Computed properties of BaMgAg2Au (Imm2)

BaMgAg2Au was built from BaMgAg2Zn (Imm2) by replacing Zn by Au.

Method
PBEsol: plane-wave DFT, gave the structure
HSE06: hybrid DFT, relaxed for itself

Computing times, on virtual CPUs of a shared Intel Xeon server
Method | k-points | One run
PBEsol | 10×10×10 | 2.1 min on 1 CPU
r2SCAN | 10×10×10 | 4.1 min on 1 CPU
HISS | 8×8×8 | 2 min on 8 CPUs
HSE06 | 8×8×8 | 1.8 min on 8 CPUs
One run is the wall time to compute the 5-atom cell from scratch, at fixed geometry with those k-points, plus any analysis of its bands, orbitals and charges, which differs between methods.

The plasma energy is the unscreened one, from the bands' slopes on the Fermi surface, which was sampled on a fine grid of its own, and not on the k-mesh. It is not the plasmon's energy, which is shifted by transitions between bands. Among metals that have been measured, Drude fits to optical data mostly come within 10% of such values for simple and noble metals. They are up to about 40% lower for transition metals and their compounds, and lower still for strongly correlated ones. The mean over directions is a root mean square. Spin-orbit coupling can matter with Au: in tests on metals with 5d elements, it lowered the plasma energy by 5% typically and 17% at most. The resistivity is only the part that phonons cause in a perfect, ordered crystal, by the Boltzmann equation with harmonic phonons and no thermal expansion. In tests, half of 74 compounds measured 1.1 to 2 times r2SCAN's value, or 1.2 to 2.1 times PBEsol's, in part from their defects. A quarter measured more, carbides often several times as much, and a few about a third less than was computed. Spin-orbit coupling is left out, and can matter with Au: in tests with Ta, W, Re, Ir and Pt, leaving it out put the resistivity 4 to 36% low. The mean over directions is the inverse of the mean conductivity, and is near a polycrystal's value. HSE06 tends to make a metal's bands too wide and its moments too large, so a GGA is often nearer to measurement.

Structure
The crystal is orthorhombic (Imm2). Its primitive cell in POSCAR format:
BaMgAg2Au
1.0
-4.4243 0 0
0 4.2394 0
2.2122 -2.1197 -6.3689
Mg Au Ag Ba
1 1 2 1
Direct
0.7499 0.2499 0.4998
0.6094 0.6094 0.2188
0.3896 0.3896 0.7791
0.2483 0.7483 0.4965
0.0064 0.0064 0.0127

Properties
Formation energy (eV/atom): PBEsol gives −0.348, HSE06 gives −0.352
Volume per atom (Å³): PBEsol gives 23.89, HSE06 gives 25.55
Resistivity from phonons at 300 K (mean over directions), in μΩ cm: PBEsol gives 18.5
Drude plasma energy (mean over directions), in eV: PBEsol gives 4.57

It has no band gap in PBEsol. It has none in HISS or HSE06 either.

Stability
At 0 K, PBEsol finds no imaginary vibration in a supercell of 135 atoms.